Relaxed structures: GeSi3

In GeSi3, a fraction x of the Ge atoms was replaced by C. Every composition used one cell of 8 atoms with 2 of these sites, and the atoms and the lattice relaxed.

GeSi3 (R-3), relaxed in r2SCAN (VASP):
{"group": "R-3", "cell": {"a": 9.55, "c": 5.705}, "sites": [["Ge", "6c", 0, 0, 0.2784], ["Si", "18f", 0.0365, 0.2702, 0.2533]]}

GeSi3 (R-3), relaxed in PBE (Quantum ESPRESSO):
{"group": "R-3", "cell": {"a": 9.595, "c": 5.72}, "sites": [["Ge", "6c", 0, 0, 0.2761], ["Si", "18f", 0.0367, 0.2705, 0.2508]]}

GeSi3 (R-3), relaxed in RPBE (VASP):
{"group": "R-3", "cell": {"a": 9.672, "c": 5.759}, "sites": [["Ge", "6c", 0, 0, 0.2758], ["Si", "18f", 0.037, 0.2712, 0.2528]]}

GeCSi6 (R3), relaxed in r2SCAN (VASP):
{"group": "R3", "cell": {"a": 8.919, "c": 5.599}, "sites": [["C", "3a", 0, 0, 0.7041], ["Ge", "3a", 0, 0, 0.328], ["Si", "9b", 0.0416, 0.274, 0.2393], ["Si", "9b", 0.1198, 0.6854, 0.4166]]}

GeCSi6 (R3), relaxed in RPBE (VASP):
{"group": "R3", "cell": {"a": 9.002, "c": 5.613}, "sites": [["C", "3a", 0, 0, 0.7086], ["Ge", "3a", 0, 0, 0.327], ["Si", "9b", 0.0466, 0.2772, 0.2335], ["Si", "9b", 0.12, 0.6833, 0.4213]]}

CSi3 (R-3), relaxed in r2SCAN (VASP) (doubtful: the cells may differ in a second way, such as a distortion that only some of them made, so their differences needn't come from the stated change):
{"group": "R-3", "cell": {"a": 8.222, "c": 5.523}, "sites": [["C", "6c", 0, 0, 0.3548], ["Si", "18f", 0.0204, 0.7825, 0.7329]]}

CSi3 (R-3), relaxed in RPBE (VASP) (doubtful: the cells may differ in a second way, such as a distortion that only some of them made, so their differences needn't come from the stated change):
{"group": "R-3", "cell": {"a": 8.271, "c": 5.584}, "sites": [["C", "6c", 0, 0, 0.3569], ["Si", "18f", 0.0201, 0.7821, 0.7311]]}
